CdHg3Se3Te (R3m)

CdHg3Se3Te was derived from CdZn3Se3Te (R3m; itself made from CdZn3Se4 by substitution) by replacing Zn by Hg.

We optimised the atoms and lattice with plane-wave PBEsol in our DFT code, keeping the symmetry. We then ran the hybrid HSE06 (VASP) on the result.

Computing times, on virtual CPUs of a shared AMD EPYC server
Method | k-points | One run
PBEsol (our DFT code) | 4×4×4 | 24 s on 1 CPU
r2SCAN (our DFT code) | 4×4×4 | 50 s on 1 CPU
v2-sregTM (VASP) | 4×4×4 | not given
HISS (our DFT code) | 2×2×2 | 56 s on 1 CPU
HSE06 (VASP) | 2×2×2 | not given
One run is the wall time to compute the 8-atom cell from scratch, at fixed geometry with those k-points, plus any analysis of its bands, orbitals and charges, which differs between methods.

Spin-orbit coupling is left out of the properties listed below, though the crystal holds Hg and Te. For the thermal conductivity, force constants were fitted to randomly displaced supercells, with k-meshes of their own, for the phonons' Boltzmann equation with three-phonon, four-phonon and isotope scattering. The crystal is perfect, ordered and at its 0 K volume, and conduction and scattering by electrons are left out. With PBEsol, half of about 90 measured crystals came within a fifth and nine in ten within a factor of 1.7, not counting the softest and most anharmonic, for which no value is given. Heat that tunnels between modes is added, by Wigner's formula. Where a gap was too narrow for Born charges, long-range dipole forces are left out, which in tests changed a value by up to about 10%. Where vibrations are sensitive to thermal motion, as here, PBEsol has typically come out a sixth too low. A random alloy can conduct several times less than an ordered one, and tens of times less if its masses differ widely.

The crystal is trigonal, R3m (No. 160, hexagonal axes), with a = 8.789 Å, c = 10.786 Å. Its sites are Hg 9b (0.1634, 0.3268, 0.3286); Se 9b (0.1669, 0.3338, 0.0819); Cd 3a (0, 0, 0.0137); Te 3a (0, 0, 0.7548).

Property | Method and value
Band gap (eV) | PBEsol gives 0.00, HSE06 gives 0.25
Formation energy (eV/atom) | PBEsol gives −0.264
Volume per atom (Å³) | PBEsol gives 30.06
Mean lattice thermal conductivity at 300 K (W/(m K)) | PBEsol gives 0.68

It has no band gap in PBEsol. In VASP, PBEsol gives a mean lattice thermal conductivity at 300 K of 0.74 W/(m K). Local-orbital vdW-DF2 in the program SIESTA disagrees on the volume per atom, giving 34.86 Å³. The hybrid HISS in our DFT code disagrees on the band gap, giving 0.54 eV.

At 0 K, PBEsol finds no imaginary vibration at the zone centre.